Relaxed structures: Mg5PbSSe5

In Mg5PbSSe5, every Pb atom was replaced by Be or Zn. Each began in the structure of Mg5PbSSe5, and the atoms and the lattice relaxed within its symmetry.

Mg5PbSSe5 (R3), relaxed in PBEsol (VASP):
{"group": "R3", "cell": {"a": 7.501, "c": 19.961}, "sites": [["Mg", "3a", 0, 0, 0.1645], ["Mg", "3a", 0, 0, 0.5114], ["Mg", "9b", 0.0002, 0.6623, 0.9971], ["Pb", "3a", 0, 0, 0.8193], ["S", "3a", 0, 0, 0.6365], ["Se", "3a", 0, 0, 0.2922], ["Se", "3a", 0, 0, 0.9629], ["Se", "9b", 0.0512, 0.7103, 0.1246]]}

Mg5PbSSe5 (R3), relaxed in LDA (SIESTA):
{"group": "R3", "cell": {"a": 7.471, "c": 19.781}, "sites": [["Mg", "3a", 0, 0, 0.4877], ["Mg", "3a", 0, 0, 0.8353], ["Mg", "9b", 0.0038, 0.6689, 0.3364], ["Pb", "3a", 0, 0, 0.1833], ["S", "3a", 0, 0, 0.3617], ["Se", "3a", 0, 0, 0.0383], ["Se", "3a", 0, 0, 0.7074], ["Se", "9b", 0.008, 0.6206, 0.2084]]}

Mg5BeSSe5 (R3), relaxed in r2SCAN (VASP):
{"group": "R3", "cell": {"a": 7.087, "c": 19.793}, "sites": [["Be", "3a", 0, 0, 0.8347], ["Mg", "3a", 0, 0, 0.169], ["Mg", "3a", 0, 0, 0.4976], ["Mg", "9b", 0.0074, 0.6854, 0.6651], ["S", "3a", 0, 0, 0.621], ["Se", "3a", 0, 0, 0.2978], ["Se", "3a", 0, 0, 0.9501], ["Se", "9b", 0.0043, 0.6999, 0.7954]]}

Mg5BeSSe5 (R3), relaxed in HSE06 (VASP):
{"group": "R3", "cell": {"a": 7.088, "c": 19.787}, "sites": [["Be", "3a", 0, 0, 0.1653], ["Mg", "3a", 0, 0, 0.5027], ["Mg", "3a", 0, 0, 0.8308], ["Mg", "9b", 0.0194, 0.6745, 0.0016], ["S", "3a", 0, 0, 0.3792], ["Se", "3a", 0, 0, 0.0503], ["Se", "3a", 0, 0, 0.7018], ["Se", "9b", 0.0345, 0.6713, 0.8711]]}

Mg5ZnSSe5 (R3), relaxed in PBEsol (VASP):
{"group": "R3", "cell": {"a": 7.186, "c": 20.037}, "sites": [["Mg", "3a", 0, 0, 0.1659], ["Mg", "3a", 0, 0, 0.5009], ["Mg", "9b", 0.0003, 0.6805, 0.6646], ["S", "3a", 0, 0, 0.6234], ["Se", "3a", 0, 0, 0.2937], ["Se", "3a", 0, 0, 0.9581], ["Se", "9b", 0.0135, 0.6672, 0.46], ["Zn", "3a", 0, 0, 0.8358]]}

Mg5ZnSSe5 (R3), relaxed in LDA (SIESTA):
{"group": "R3", "cell": {"a": 7.143, "c": 19.947}, "sites": [["Mg", "3a", 0, 0, 0.4993], ["Mg", "3a", 0, 0, 0.834], ["Mg", "9b", 0.0135, 0.6678, 0.0018], ["S", "3a", 0, 0, 0.3765], ["Se", "3a", 0, 0, 0.0428], ["Se", "3a", 0, 0, 0.7062], ["Se", "9b", 0.0003, 0.6807, 0.2065], ["Zn", "3a", 0, 0, 0.1646]]}
